Relaxed structures: TaW4S9Te

In TaW4S9Te, every Ta atom was replaced by V, Nb or Re. Each began in the structure of TaW4S9Te, and the atoms and the lattice relaxed within its symmetry.

TaW4S9Te (R3m), relaxed in rev-vdW-DF2 (VASP):
{"group": "R3m", "cell": {"a": 3.237, "c": 93.082}, "sites": [["S", "3a", 0, 0, 0.0507], ["S", "3a", 0, 0, 0.085], ["S", "3a", 0, 0, 0.247], ["S", "3a", 0, 0, 0.4499], ["S", "3a", 0, 0, 0.4833], ["S", "3a", 0, 0, 0.6526], ["S", "3a", 0, 0, 0.686], ["S", "3a", 0, 0, 0.8487], ["S", "3a", 0, 0, 0.882], ["Ta", "3a", 0, 0, 0.4012], ["Te", "3a", 0, 0, 0.2845], ["W", "3a", 0, 0, 0.0026], ["W", "3a", 0, 0, 0.1987], ["W", "3a", 0, 0, 0.5966], ["W", "3a", 0, 0, 0.8]]}

VW4S9Te (R3m), spin-polarized, relaxed in rev-vdW-DF2 (VASP):
{"group": "R3m", "cell": {"a": 3.208, "c": 92.735}, "sites": [["S", "3a", 0, 0, 0.0521], ["S", "3a", 0, 0, 0.0838], ["S", "3a", 0, 0, 0.2471], ["S", "3a", 0, 0, 0.4488], ["S", "3a", 0, 0, 0.4825], ["S", "3a", 0, 0, 0.6533], ["S", "3a", 0, 0, 0.6871], ["S", "3a", 0, 0, 0.8482], ["S", "3a", 0, 0, 0.8819], ["Te", "3a", 0, 0, 0.285], ["V", "3a", 0, 0, 0.4012], ["W", "3a", 0, 0, 0.0035], ["W", "3a", 0, 0, 0.1984], ["W", "3a", 0, 0, 0.5969], ["W", "3a", 0, 0, 0.799]]}

NbW4S9Te (R3m), relaxed in rev-vdW-DF2 (VASP):
{"group": "R3m", "cell": {"a": 3.237, "c": 92.923}, "sites": [["Nb", "3a", 0, 0, 0.5988], ["S", "3a", 0, 0, 0.118], ["S", "3a", 0, 0, 0.1514], ["S", "3a", 0, 0, 0.3139], ["S", "3a", 0, 0, 0.3473], ["S", "3a", 0, 0, 0.5168], ["S", "3a", 0, 0, 0.5502], ["S", "3a", 0, 0, 0.753], ["S", "3a", 0, 0, 0.915], ["S", "3a", 0, 0, 0.9493], ["Te", "3a", 0, 0, 0.7154], ["W", "3a", 0, 0, 0.2002], ["W", "3a", 0, 0, 0.4033], ["W", "3a", 0, 0, 0.8014], ["W", "3a", 0, 0, 0.9973]]}
